Relaxed structures: NaYbSe2

A uniaxial stress strained NaYbSe2 along [1-100]. Positive strain is tensile. The atoms and the rest of the lattice relaxed, so that the only stress is the imposed one.

NaYbSe2 (R-3m), -1% uniaxial strain along [1-100], relaxed in PBE (VASP):
{"group": "C2/m", "cell": {"a": 6.994, "b": 4.087, "c": 7.398, "beta": 108.54}, "sites": [["Na", "2a", 0, 0, 0], ["Se", "4i", 0.2419, 0, 0.7263], ["Yb", "2d", 0, 0.5, 0.5]]}

NaYbSe2 (R-3m), -2% uniaxial strain along [1-100], relaxed in PBE (VASP):
{"group": "C2/m", "cell": {"a": 6.923, "b": 4.097, "c": 7.416, "beta": 108.5}, "sites": [["Na", "2a", 0, 0, 0], ["Se", "4i", 0.2418, 0, 0.7266], ["Yb", "2d", 0, 0.5, 0.5]]}

NaYbSe2 (R-3m), -3% uniaxial strain along [1-100], relaxed in PBE (VASP):
{"group": "C2/m", "cell": {"a": 6.852, "b": 4.108, "c": 7.436, "beta": 108.48}, "sites": [["Na", "2a", 0, 0, 0], ["Se", "4i", 0.2418, 0, 0.7268], ["Yb", "2d", 0, 0.5, 0.5]]}

NaYbSe2 (R-3m), -3% uniaxial strain along [1-100], other dimensions held, relaxed in PBE (VASP):
{"group": "C2/m", "cell": {"a": 6.852, "b": 4.079, "c": 7.359, "beta": 108.08}, "sites": [["Na", "2a", 0, 0, 0], ["Se", "4i", 0.2411, 0, 0.7285], ["Yb", "2d", 0, 0.5, 0.5]]}
